Relaxed structures: Mn2FeCo

Biaxial strain was applied to Mn2FeCo in the (001) plane. Positive strain is tensile. Indices refer to the conventional cell of the ordered crystal (Immm). The atoms and the rest of the lattice relaxed, so that the only stress is the imposed one.

Mn2FeCo (Immm), +0.8% biaxial strain in the (001) plane, spin-polarized, relaxed in PBEsol (VASP):
{"group": "Immm", "cell": {"a": 2.747, "b": 3.98, "c": 7.932}, "sites": [["Co", "2b", 0, 0.5, 0.5], ["Fe", "2d", 0, 0.5, 0], ["Mn", "4i", 0, 0, 0.2518]]}

Mn2FeCo (Immm), +1.6% biaxial strain in the (001) plane, spin-polarized, relaxed in PBEsol (VASP):
{"group": "Immm", "cell": {"a": 2.768, "b": 4.011, "c": 7.888}, "sites": [["Co", "2b", 0, 0.5, 0.5], ["Fe", "2d", 0, 0.5, 0], ["Mn", "4i", 0, 0, 0.2514]]}

Mn2FeCo (Immm), +2.4% biaxial strain in the (001) plane, spin-polarized, relaxed in PBEsol (VASP):
{"group": "Immm", "cell": {"a": 2.79, "b": 4.043, "c": 7.844}, "sites": [["Co", "2b", 0, 0.5, 0.5], ["Fe", "2d", 0, 0.5, 0], ["Mn", "4i", 0, 0, 0.251]]}

Mn2FeCo (Immm), +2.4% biaxial strain in the (001) plane, other dimensions held, spin-polarized, relaxed in PBEsol (VASP):
{"group": "Immm", "cell": {"a": 2.79, "b": 4.043, "c": 7.976}, "sites": [["Co", "2b", 0, 0.5, 0.5], ["Fe", "2d", 0, 0.5, 0], ["Mn", "4i", 0, 0, 0.2511]]}
